Crystal record: V2Ir3Sn (P4/mmm)

V2Ir3Sn was built from V2Ir3Al (P4/mmm) by replacing Al by In, then replacing In by Sn.

Method
r2SCAN: meta-GGA DFT (our DFT code), gave the structure
HSE06: hybrid DFT (our DFT code), relaxed for itself
RPA@r2SCAN: random-phase approximation (VASP), at the r2SCAN geometry
MACE-MPA-0: machine-learned potential, relaxed for itself

Computing times, on virtual CPUs of a shared AMD EPYC server
Method | k-points | One run
r2SCAN (our DFT code) | 13×13×3 | 34 s on 1 CPU
r2SCAN (VASP) | 13×13×3 | not given
r2SCAN+SOC (our DFT code) | 13×13×3 | 61 s on 1 CPU
HSE06 (our DFT code) | 11×11×3 | 34 s on 4 CPUs
RPA@r2SCAN (VASP) | n/a | not given
MACE-MPA-0 | n/a | under 1 s on 1 CPU
PBEsol+DMFT (w2dynamics) | 16×16×4 | not given
One run is the wall time to compute the 6-atom cell from scratch, at fixed geometry with those k-points, plus any analysis of its bands, orbitals and charges, which differs between methods. The RPA's time for a cell covers about twenty starts of its program, on the primitive cell and several k-meshes, which count as one run. DMFT's k-points and times are for primitive cells, which can have fewer atoms, and one run covers its bands and all the iterations of its loop.

A machine-learned potential finds that this structure, once disturbed, distorts and gains at least 56 meV per atom. The RPA's numerical error is about 5 meV per atom in a crystal with a clear gap and 15 in one without, or at times three times that, so it doesn't resolve smaller differences. HSE06 tends to make a metal's bands too wide and its moments too large, so a GGA is often nearer to measurement. The density of states is a broadened average over interpolated bands, and can be 20% or more from the value at the Fermi level itself.

Properties
Property | r2SCAN | HSE06 | RPA@r2SCAN | MACE-MPA-0
Formation energy (eV/atom) | −0.309 | −0.368 | −0.355 | −0.257
Volume per atom (Å³) | 14.76 | 14.52 | n/a | 15.09
Density of states at E_F (states/eV per atom) | 0.84 | 0.61 | n/a | n/a
Highest phonon at Γ (cm⁻¹) | 309 | n/a | n/a | 266

It has no band gap in r2SCAN, and the states at the Fermi level are mainly V d and Ir d. It has none in HSE06 either. VdW-DF2 in the program VASP disagrees on the density of states at E_F, giving 1.24 states/eV per atom. Dynamical mean-field theory (PBEsol+DMFT in w2dynamics; U = 4.9 eV and J = 0.64 eV on V d) describes the paramagnet at 600 K. Such results depend on U and J. The paramagnet is a Fermi liquid. It has a mass enhancement of 1.3 and no large unscreened d moment.

Stability
At 0 K, r2SCAN finds no imaginary vibration at the zone centre, though PBEsol in our DFT code finds it unstable against strain.

Structure
The crystal is tetragonal (P4/mmm). Its primitive cell in extended XYZ format, in Å:
6
Lattice="2.8316 0 0 0 2.8316 0 0 0 11.0446" pbc="T T T"
Sn 0 0 5.522
V 0 0 1.764
V 0 0 9.28
Ir 1.416 1.416 0
Ir 1.416 1.416 3.475
Ir 1.416 1.416 7.569